Relaxed structures: MgZn3S4

In MgZn3S4, every Mg atom was replaced by Be, Ca or Cd. Each began in the structure of MgZn3S4, and the atoms and the lattice relaxed within its symmetry.

MgZn3S4 (Amm2), relaxed in r2SCAN (our DFT code):
{"group": "Amm2", "cell": {"a": 3.856, "b": 7.719, "c": 10.925}, "sites": [["Mg", "2b", 0.5, 0, 0.5], ["S", "2a", 0, 0, 0.3689], ["S", "2a", 0, 0, 0.8748], ["S", "4e", 0.5, 0.2441, 0.1281], ["Zn", "2b", 0.5, 0, 0.0002], ["Zn", "4d", 0, 0.2498, 0.25]]}

MgZn3S4 (Amm2), relaxed in PBEsol (our DFT code):
{"group": "Amm2", "cell": {"a": 3.835, "b": 7.68, "c": 10.873}, "sites": [["Mg", "2b", 0.5, 0, 0.5002], ["S", "2a", 0, 0, 0.3679], ["S", "2a", 0, 0, 0.8748], ["S", "4e", 0.5, 0.2431, 0.1285], ["Zn", "2b", 0.5, 0, 0.0001], ["Zn", "4d", 0, 0.2499, 0.75]]}

MgZn3S4 (Amm2), relaxed in r2SCAN-L (VASP):
{"group": "Amm2", "cell": {"a": 3.861, "b": 7.733, "c": 10.903}, "sites": [["Mg", "2b", 0.5, 0, 0.5005], ["S", "2a", 0, 0, 0.3702], ["S", "2a", 0, 0, 0.8743], ["S", "4e", 0.5, 0.2446, 0.1275], ["Zn", "2b", 0.5, 0, 0.9999], ["Zn", "4d", 0, 0.2491, 0.25]]}

BeZn3S4 (Amm2), relaxed in PBEsol (our DFT code):
{"group": "Amm2", "cell": {"a": 3.695, "b": 7.395, "c": 10.485}, "sites": [["Be", "2b", 0.5, 0, 0.5006], ["S", "2a", 0, 0, 0.3879], ["S", "2a", 0, 0, 0.8751], ["S", "4e", 0.5, 0.2355, 0.6177], ["Zn", "2b", 0.5, 0, 0.0015], ["Zn", "4d", 0, 0.2478, 0.2498]]}

BeZn3S4 (Amm2), relaxed in r2SCAN-L (VASP):
{"group": "Amm2", "cell": {"a": 3.713, "b": 7.439, "c": 10.554}, "sites": [["Be", "2b", 0.5, 0, 0.5005], ["S", "2a", 0, 0, 0.3875], ["S", "2a", 0, 0, 0.8755], ["S", "4e", 0.5, 0.2348, 0.6174], ["Zn", "2b", 0.5, 0, 0.0017], ["Zn", "4d", 0, 0.249, 0.25]]}

CaZn3S4 (Amm2), relaxed in r2SCAN (our DFT code):
{"group": "Amm2", "cell": {"a": 3.93, "b": 7.998, "c": 11.292}, "sites": [["Ca", "2b", 0.5, 0, 0.505], ["S", "2a", 0, 0, 0.3556], ["S", "2a", 0, 0, 0.8721], ["S", "4e", 0.5, 0.2274, 0.1344], ["Zn", "2b", 0.5, 0, 0.9995], ["Zn", "4d", 0, 0.2467, 0.2495]]}

CaZn3S4 (Amm2), relaxed in PBEsol (our DFT code):
{"group": "Amm2", "cell": {"a": 3.898, "b": 7.947, "c": 11.205}, "sites": [["Ca", "2b", 0.5, 0, 0.5057], ["S", "2a", 0, 0, 0.3558], ["S", "2a", 0, 0, 0.8717], ["S", "4e", 0.5, 0.2266, 0.1344], ["Zn", "2b", 0.5, 0, 0.9989], ["Zn", "4d", 0, 0.2473, 0.2496]]}

CaZn3S4 (Amm2), relaxed in r2SCAN-L (VASP):
{"group": "Amm2", "cell": {"a": 3.923, "b": 7.962, "c": 11.317}, "sites": [["Ca", "2b", 0.5, 0, 0.5038], ["S", "2a", 0, 0, 0.3553], ["S", "2a", 0, 0, 0.873], ["S", "4e", 0.5, 0.2286, 0.1345], ["Zn", "2b", 0.5, 0, 0.9999], ["Zn", "4d", 0, 0.2485, 0.2495]]}

CdZn3S4 (Amm2), relaxed in r2SCAN (our DFT code):
{"group": "Amm2", "cell": {"a": 3.884, "b": 7.803, "c": 11.061}, "sites": [["Cd", "2b", 0.5, 0, 0.5022], ["S", "2a", 0, 0, 0.3618], ["S", "2a", 0, 0, 0.8743], ["S", "4e", 0.5, 0.2373, 0.1311], ["Zn", "2b", 0.5, 0, 0.9995], ["Zn", "4d", 0, 0.2491, 0.75]]}

CdZn3S4 (Amm2), relaxed in PBEsol (our DFT code):
{"group": "Amm2", "cell": {"a": 3.858, "b": 7.748, "c": 10.981}, "sites": [["Cd", "2b", 0.5, 0, 0.5022], ["S", "2a", 0, 0, 0.3621], ["S", "2a", 0, 0, 0.8744], ["S", "4e", 0.5, 0.2375, 0.131], ["Zn", "2b", 0.5, 0, 0.9993], ["Zn", "4d", 0, 0.2486, 0.75]]}

CdZn3S4 (Amm2), relaxed in r2SCAN-L (VASP):
{"group": "Amm2", "cell": {"a": 3.888, "b": 7.824, "c": 11.086}, "sites": [["Cd", "2b", 0.5, 0, 0.5033], ["S", "2a", 0, 0, 0.3619], ["S", "2a", 0, 0, 0.8736], ["S", "4e", 0.5, 0.2359, 0.1313], ["Zn", "2b", 0.5, 0, 0.9984], ["Zn", "4d", 0, 0.2497, 0.7501]]}

CdZn3S4 (Amm2), held on the lattice of MgZn3S4, relaxed in r2SCAN (our DFT code):
{"group": "Amm2", "cell": {"a": 3.856, "b": 7.719, "c": 10.925}, "sites": [["Cd", "2b", 0.5, 0, 0.5022], ["S", "2a", 0, 0, 0.3617], ["S", "2a", 0, 0, 0.8746], ["S", "4e", 0.5, 0.237, 0.1314], ["Zn", "2b", 0.5, 0, 0.9991], ["Zn", "4d", 0, 0.2483, 0.7498]]}

CdZn3S4 (Amm2), held on the lattice of MgZn3S4, relaxed in PBEsol (our DFT code):
{"group": "Amm2", "cell": {"a": 3.835, "b": 7.68, "c": 10.873}, "sites": [["Cd", "2b", 0.5, 0, 0.5022], ["S", "2a", 0, 0, 0.3619], ["S", "2a", 0, 0, 0.8746], ["S", "4e", 0.5, 0.2372, 0.1312], ["Zn", "2b", 0.5, 0, 0.999], ["Zn", "4d", 0, 0.248, 0.7499]]}

CdZn3S4 (Amm2), held on the lattice of MgZn3S4, relaxed in r2SCAN-L (VASP):
{"group": "Amm2", "cell": {"a": 3.861, "b": 7.733, "c": 10.902}, "sites": [["Cd", "2b", 0.5, 0, 0.5019], ["S", "2a", 0, 0, 0.3605], ["S", "2a", 0, 0, 0.875], ["S", "4e", 0.5, 0.2367, 0.1317], ["Zn", "2b", 0.5, 0, 0.9993], ["Zn", "4d", 0, 0.2471, 0.75]]}
